Relaxed structures: Mg5PrY2

In Mg5PrY2, every Y atom was replaced by Dy, Er or Lu. Each began in the structure of Mg5PrY2, and the atoms and the lattice relaxed within its symmetry.

Mg5PrLu2 (I4/mmm), spin-polarized, relaxed in mBEEF (VASP):
{"group": "I4/mmm", "cell": {"a": 5.264, "c": 14.811}, "sites": [["Lu", "4e", 0, 0, 0.2561], ["Mg", "2b", 0, 0, 0.5], ["Mg", "8g", 0, 0.5, 0.1277], ["Pr", "2a", 0, 0, 0]]}
